Relaxed structures: Ba2ZrTiO6

In Ba2ZrTiO6 at 8 GPa, every Zr atom was replaced by Sn or Hf. Each began in the structure of Ba2ZrTiO6, and the atoms and the lattice relaxed at 8 GPa within its symmetry.

Ba2SnTiO6 (P4/mmm), at 8 GPa, relaxed in PBE (Quantum ESPRESSO):
{"group": "P4/mmm", "cell": {"a": 5.699, "c": 4.051}, "sites": [["Ba", "2e", 0, 0.5, 0.5], ["O", "1b", 0, 0, 0.5], ["O", "1d", 0.5, 0.5, 0.5], ["O", "4j", 0.2571, 0.2571, 0], ["Sn", "1a", 0, 0, 0], ["Ti", "1c", 0.5, 0.5, 0]]}

Ba2HfTiO6 (P4/mmm), at 8 GPa, relaxed in PBE (Quantum ESPRESSO):
{"group": "P4/mmm", "cell": {"a": 5.712, "c": 4.068}, "sites": [["Ba", "2e", 0, 0.5, 0.5], ["Hf", "1a", 0, 0, 0], ["O", "1b", 0, 0, 0.5], ["O", "1d", 0.5, 0.5, 0.5], ["O", "4j", 0.2569, 0.2569, 0], ["Ti", "1c", 0.5, 0.5, 0]]}
